Crystal record: Hf3Zr3C5N (P31m)

This crystal was built from HfZrN2 (P-6m2; itself made from HfN by substitution) by replacing 83.3% of the N by C in an ordered pattern.

Structure relaxed by PBEsol in the program VASP. Relaxed separately: the machine-learned potential PET-MAD-S 1.6.

Computing times, on virtual CPUs of a shared server
Method | k-points | One run
PBEsol (VASP) | 6×6×6 | 3.9 min on 1 CPU
PET-MAD-S 1.6 | n/a | under 1 s on 1 CPU
One run is the wall time to compute the 12-atom cell from scratch, at fixed geometry with those k-points, plus any analysis of its bands, orbitals and charges, which differs between methods.

The formation energy's elemental references include diamond-cubic C. The density of states is a broadened average over interpolated bands, and can be 20% or more from the value at the Fermi level itself.

Property | PBEsol | PET-MAD-S 1.6
Formation energy (eV/atom) | −0.981 | −1.060
Volume per atom (Å³) | 12.32 | 12.63
Bulk modulus (GPa) | n/a | 210
Density of states within 0.4 eV of E_F (states/eV per atom) | 0.26 | n/a

It has no band gap in PBEsol, and the states at the Fermi level are mainly Zr d, C p and Hf d.

At 0 K, PET-MAD-S 1.6 finds no imaginary vibration in a supercell of 24 atoms. Its PBEsol energy of mixing from HfZrN2 and HfZrC2 in the P-6m2 structure is +16 meV/atom.

The crystal is trigonal (P31m). Its primitive cell in POSCAR format:
Hf3Zr3C5N
1.0
0 0 -5.348
4.892 2.8244 0
4.892 -2.8244 0
C N Zr Hf
5 1 3 3
Direct
0.2522 0 0
0.2546 0.3333 0.3333
0.2546 0.6667 0.6667
0.745 0.3333 0.3333
0.745 0.6667 0.6667
0.7457 0 0
0.001 0.329 0.671
0.001 0.671 0
0.001 0 0.329
0.4999 0.3282 0
0.4999 0.6718 0.3282
0.4999 0 0.6718